Crystal record: Li2Ni2B2O7 (P-31c)

The starting structure is that of Na2Al2B2O7 (P-31c), with Al replaced by Ni, and Na replaced by Li.

Method
VASP relaxed the atoms and the lattice in PBE+U, with PBE PAW potentials (Li_sv, B, O, Ni_pv), a 520 eV cutoff, Gaussian smearing of 0.05 eV, U = 6.2 eV on Ni d and 6×6×2 k-points along the computed cell's own vectors. r2SCAN was run once at that geometry, with no U, from the same starting spins. The spins are collinear and spin–orbit coupling is left out, so no moment has an orbital part. An atom's moment is the part within a sphere round it, so the atoms' moments needn't add up to the cell's. In a test, such moments on V to Ni lay typically 0.2 to 0.4 μB from measured ordered moments. In a test, a search of spin orders like the one below ended with antiparallel spins for three in four known antiferromagnets, and with parallel ones for seven in eight ferromagnets.

Computing times, on virtual CPUs of a shared server
Method | k-points | Work | Runs | Total CPU time
PBE+U (VASP) | 6×6×2 | 1 cell of 26 atoms, relaxed | 12 | 5.3 h
r2SCAN (VASP) | 6×6×2 | 1 cell of 26 atoms, fixed geometry | 1 | 56 min
A total includes any relaxation, mostly from another method's geometry, and further runs for band edges, spin states, other properties or references, whose cells and meshes can differ.

A machine-learned potential finds that the relaxed structure, once disturbed, distorts and gains about 82 meV per atom or more. The PBE+U formation energy is against the pure elements, each relaxed by the same method but with no U on Ni. It includes the fitted corrections of Wang et al. (2021) that the Materials Project uses: −0.687 eV for each O and −2.541 eV for each Ni. In a test on known compounds, such values lay typically 0.05 eV per atom from measured enthalpies, and over 0.18 in one case of ten. It doesn't show whether the crystal is stable against other compounds.

Results
Property | Method and value
Net spin moment of the 26-atom cell | PBE+U gives 0.00 μB, r2SCAN gives 0.00 μB
Formation energy | PBE+U gives −1.882 eV/atom
Volume | PBE+U gives 11.22 Å³ per atom

In PBE+U the state given has antiparallel spins that cancel, and a gap at the computed k-points. Its spins started with sizes of 3 μB on Ni. The crystal was first relaxed from a start with parallel spins, and two other patterns of signs were then tried at that geometry. The lower lay 141 meV per atom of Ni below the first state, so it was relaxed in its turn and is the one given. The first had parallel spins, with a net moment of 12.00 μB for this cell. An order that wasn't tried may lie lower. The relaxation kept the symmetry of the atoms and their starting spins. Any distortions of under 0.02 Å were then averaged out.

Structure
The crystal is trigonal (P-31c). Its 26-atom cell in fractional coordinates:
a, b, c = 4.833, 4.833, 14.427 Å; α, β, γ = 90°, 90°, 120°
Li 0 0 0.25
Li 0 0 0.5
Li 0 0 0
Li 0 0 0.75
B 0.6667 0.3333 0.9039
B 0.3333 0.6667 0.4039
B 0.3333 0.6667 0.0961
B 0.6667 0.3333 0.5961
O 0.9421 0.6291 0.9045
O 0.3709 0.0579 0.5955
O 0.9421 0.313 0.5955
O 0.313 0.3709 0.4045
O 0.0579 0.687 0.4045
O 0.687 0.0579 0.9045
O 0.6291 0.687 0.0955
O 0.0579 0.3709 0.0955
O 0.313 0.9421 0.0955
O 0.687 0.6291 0.5955
O 0.3709 0.313 0.9045
O 0.6291 0.9421 0.4045
O 0.6667 0.3333 0.25
O 0.3333 0.6667 0.75
Ni 0.3333 0.6667 0.627
Ni 0.6667 0.3333 0.127
Ni 0.3333 0.6667 0.873
Ni 0.6667 0.3333 0.373

Spin moments in μB, in the same order of atoms:
PBE+U: 0.00 0.00 0.00 0.00 0.00 0.00 0.00 0.00 −0.15 0.15 0.15 −0.15 −0.15 −0.15 0.15 0.15 0.15 0.15 −0.15 −0.15 0.00 0.00 2.05 2.05 −2.05 −2.05
r2SCAN: 0.00 0.00 0.00 0.00 0.00 0.00 0.00 0.00 −0.18 0.18 0.18 −0.18 −0.18 −0.18 0.18 0.18 0.18 0.18 −0.18 −0.18 0.00 0.00 1.85 1.85 −1.85 −1.85